Relaxed structures: MgLuIn3Ga3

In MgLuIn3Ga3, every Ga atom was replaced by Al, Zn or Tl. Each began in the structure of MgLuIn3Ga3, and the atoms and the lattice relaxed within its symmetry.

MgLuIn3Al3 (P-4m2), held on the lattice of MgLuIn3Ga3, relaxed in PBEsol (VASP):
{"group": "P-4m2", "cell": {"a": 4.413, "c": 8.5}, "sites": [["Al", "1b", 0.5, 0.5, 0], ["Al", "2g", 0, 0.5, 0.2369], ["In", "1c", 0.5, 0.5, 0.5], ["In", "2g", 0, 0.5, 0.7659], ["Lu", "1d", 0, 0, 0.5], ["Mg", "1a", 0, 0, 0]]}
